Relaxed structures: CrPO5

One point defect at a time was put into CrPO5: P vacancy; P-on-Cr antisite. The perfect cell has 28 atoms. Its lattice was held, and the atoms relaxed.

CrPO5 (Cc), spin-polarized, relaxed in r2SCAN:
{"group": "Cc", "cell": {"a": 7.196, "b": 6.843, "c": 7.161, "beta": 113.55}, "sites": [["Cr", "4a", 0.0062, 0.223, 0.006], ["O", "4a", 0.0548, 0.49, 0.0444], ["O", "4a", 0.089, 0.2382, 0.7909], ["O", "4a", 0.1888, 0.1408, 0.1868], ["O", "4a", 0.3104, 0.2396, 0.6104], ["O", "4a", 0.3642, 0.4961, 0.8785], ["P", "4a", 0.2059, 0.3778, 0.7086]]}

CrPO5 (Cc), spin-polarized, relaxed in PBEsol:
{"group": "Cc", "cell": {"a": 7.2, "b": 6.865, "c": 7.174, "beta": 113.23}, "sites": [["Cr", "4a", 0.0058, 0.2236, 0.0055], ["O", "4a", 0.0549, 0.4886, 0.0442], ["O", "4a", 0.0886, 0.2392, 0.7912], ["O", "4a", 0.1882, 0.1411, 0.1857], ["O", "4a", 0.3113, 0.2399, 0.6113], ["O", "4a", 0.3642, 0.4987, 0.8786], ["P", "4a", 0.2063, 0.3798, 0.7091]]}

CrPO5 (Cc), spin-polarized, relaxed in r2SCAN+rVV10:
{"group": "Cc", "cell": {"a": 7.18, "b": 6.764, "c": 7.091, "beta": 114.74}, "sites": [["Cr", "4a", 0.0052, 0.2247, 0.0051], ["O", "4a", 0.0527, 0.4952, 0.037], ["O", "4a", 0.0876, 0.231, 0.7889], ["O", "4a", 0.1927, 0.1465, 0.1931], ["O", "4a", 0.3115, 0.2324, 0.611], ["O", "4a", 0.3644, 0.4918, 0.8832], ["P", "4a", 0.2052, 0.3717, 0.7073]]}

A neutral P vacancy in CrPO5 (Cc), 28-atom cell, spin-polarized, relaxed in r2SCAN:
27
Lattice="0 6.8431 0 -7.1939 0 -0.1681 0.583 -3.4216 6.5801" pbc="T T T"
O -6.981 3.352 0.17
O -3.479 0.086 0.337
O -1.765 1.785 0.543
O -5.196 5.078 0.67
O -6.249 0.983 0.897
O -2.62 4.436 1.056
P -6.334 4.208 1.299
P -2.744 0.941 1.381
O -3.694 1.94 2.039
O -0.145 5.233 1.959
O -1.97 0.129 2.416
O -5.743 3.32 2.382
Cr -1.595 -1.493 3.27
O -4.959 0.182 3.263
Cr -5.136 1.73 3.297
O -1.119 3.523 3.468
O -3.076 -1.817 3.638
O 0.297 1.594 4.083
O -0.901 -0.969 4.569
O -4.435 2.249 4.601
P -0.688 2.639 4.629
O -5.484 -1.789 5.063
O -1.918 1.838 5.098
O -0.097 3.388 5.816
O -3.392 -0.114 5.893
Cr -6.459 -1.859 6.27
Cr -3.011 1.289 6.449

A neutral P vacancy in CrPO5 (Cc), 28-atom cell, spin-polarized, relaxed in PBEsol:
27
Lattice="0 6.8652 0 -7.1977 0 -0.1864 0.5993 -3.4326 6.61" pbc="T T T"
O -7.037 3.369 0.196
O -3.498 -0.017 0.298
O -1.747 1.745 0.518
O -5.24 5.106 0.635
O -6.228 1.021 0.907
O -2.66 4.426 1.107
P -2.755 0.87 1.302
P -6.348 4.228 1.306
O -3.718 1.903 1.934
O -0.155 5.256 1.998
O -2.003 0.09 2.4
O -5.716 3.338 2.374
Cr -1.614 -1.492 3.293
O -4.931 0.177 3.251
Cr -5.094 1.733 3.253
O -1.098 3.554 3.521
O -3.092 -1.847 3.676
O 0.354 1.617 4.108
O -4.353 2.265 4.536
O -0.93 -0.931 4.587
P -0.633 2.661 4.67
O -5.516 -1.728 5.086
O -1.839 1.829 5.167
O -3.399 -0.044 5.888
O -0.021 3.395 5.869
Cr -6.465 -1.844 6.324
Cr -2.988 1.338 6.502

A neutral P vacancy in CrPO5 (Cc), 28-atom cell, spin-polarized, relaxed in r2SCAN+rVV10:
27
Lattice="0 6.7645 0 -7.1793 0 -0.1058 0.5279 -3.3822 6.4489" pbc="T T T"
O -6.956 3.353 0.179
O -3.476 0.12 0.288
O -1.755 1.799 0.564
O -5.188 5.077 0.719
O -6.246 1.005 0.966
O -2.629 4.425 1.093
P -6.334 4.204 1.327
P -2.765 0.956 1.362
O -0.169 5.219 1.919
O -3.721 1.958 2.013
O -2.041 0.127 2.419
O -5.757 3.312 2.416
Cr -1.645 -1.506 3.223
O -4.92 0.155 3.236
Cr -5.138 1.698 3.278
O -1.149 3.435 3.354
O -3.11 -1.849 3.643
O 0.285 1.524 3.992
O -0.908 -1.01 4.515
P -0.719 2.559 4.525
O -4.435 2.221 4.587
O -5.505 -1.797 4.985
O -1.938 1.743 4.987
O -0.152 3.329 5.713
O -3.479 -0.123 5.835
Cr -6.496 -1.825 6.181
Cr -3.076 1.292 6.342

A neutral P-on-Cr antisite in CrPO5 (Cc), 28-atom cell, spin-polarized, relaxed in r2SCAN:
28
Lattice="0 6.8431 0 -7.1939 0 -0.1681 0.583 -3.4216 6.5801" pbc="T T T"
Cr -0.032 1.564 0.039
O -6.939 3.388 0.088
P -3.469 4.93 0.068
O -3.375 6.631 0.168
O -1.835 1.747 0.547
O -5.114 5.145 0.522
P -2.809 0.781 1.244
O -6.599 0.996 1.151
P -6.267 4.265 1.159
O -2.718 4.438 1.245
O -3.979 1.633 1.746
O -0.1 5.27 1.819
O -5.728 3.423 2.302
O -2.106 0.052 2.377
Cr -1.525 -1.591 3.109
Cr -5.131 1.888 3.206
O -1.345 3.404 3.512
O -4.843 0.112 3.664
O -3.146 -1.692 4.031
O 0.321 1.62 4.067
O -0.667 -1.061 4.277
O -4.336 2.56 4.324
P -4.154 -0.766 4.708
P -0.727 2.588 4.651
O -5.179 -1.755 5.289
O -1.831 1.649 5.291
O -0.033 3.449 5.697
O -3.449 0.078 5.82

A neutral P-on-Cr antisite in CrPO5 (Cc), 28-atom cell, spin-polarized, relaxed in PBEsol:
28
Lattice="0 6.8652 0 -7.1977 0 -0.1864 0.5993 -3.4326 6.61" pbc="T T T"
Cr -0.033 1.572 0.035
O -6.944 3.389 0.069
P -3.468 4.948 0.06
O -3.376 6.656 0.161
O -5.117 5.165 0.515
O -1.825 1.754 0.56
O -6.594 1 1.128
P -6.268 4.264 1.15
O -2.71 4.447 1.237
P -2.802 0.774 1.252
O -3.973 1.637 1.759
O -0.099 5.279 1.832
O -5.726 3.413 2.294
O -2.093 0.035 2.384
Cr -1.516 -1.597 3.122
Cr -5.127 1.893 3.208
O -1.335 3.43 3.52
O -4.838 0.126 3.67
O -3.141 -1.698 4.029
O 0.333 1.631 4.088
O -0.661 -1.066 4.297
O -4.335 2.573 4.331
P -4.146 -0.761 4.717
P -0.716 2.612 4.669
O -5.179 -1.761 5.288
O -1.826 1.659 5.299
O -0.022 3.477 5.722
O -3.434 0.073 5.841

A neutral P-on-Cr antisite in CrPO5 (Cc), 28-atom cell, spin-polarized, relaxed in r2SCAN+rVV10:
28
Lattice="0 6.7645 0 -7.1793 0 -0.1058 0.5279 -3.3822 6.4489" pbc="T T T"
Cr -0.037 1.56 0.029
O -6.912 3.384 0.095
P -3.466 4.882 0.097
O -3.346 6.573 0.147
O -1.837 1.775 0.536
O -5.099 5.137 0.578
P -2.814 0.814 1.233
O -6.594 1.027 1.223
P -6.268 4.261 1.184
O -2.72 4.412 1.294
O -3.998 1.663 1.708
O -0.13 5.26 1.763
O -5.759 3.421 2.345
O -2.134 0.093 2.385
Cr -1.559 -1.587 3.047
Cr -5.155 1.854 3.174
O -1.37 3.32 3.416
O -4.855 0.064 3.564
O -3.158 -1.716 4.009
O 0.299 1.549 3.996
O -0.683 -1.091 4.225
O -4.348 2.487 4.308
P -4.19 -0.792 4.641
P -0.759 2.512 4.564
O -5.217 -1.776 5.223
O -1.858 1.572 5.207
O -0.083 3.377 5.619
O -3.529 0.08 5.764

A neutral P-on-Cr antisite in CrPO5 (Cc), 28-atom cell, spin-polarized, relaxed in HSE06:
28
Lattice="0 6.9287 0 -7.1728 0 -0.332 0.723 -3.4643 6.9293" pbc="T T T"
P -3.467 4.963 -0.034
Cr -0.023 1.552 0.059
O -6.943 3.352 0.08
O -3.398 6.656 0.215
O -5.11 5.112 0.411
O -1.807 1.658 0.591
O -6.545 0.889 0.913
P -6.214 4.22 1.114
O -2.698 4.381 1.065
P -2.77 0.678 1.282
O -3.917 1.514 1.845
O -0.034 5.224 2.006
O -5.605 3.365 2.202
O -2.016 -0.072 2.36
Cr -1.4 -1.554 3.313
Cr -5.026 1.939 3.272
O -1.256 3.57 3.79
O -4.78 0.212 3.887
O -3.059 -1.603 4.139
O 0.395 1.759 4.272
O -4.243 2.694 4.312
O -0.589 -0.923 4.42
P -4.045 -0.692 4.871
P -0.627 2.723 4.901
O -5.058 -1.683 5.458
O -1.747 1.802 5.518
O -3.282 0.124 5.945
O 0.097 3.571 5.929
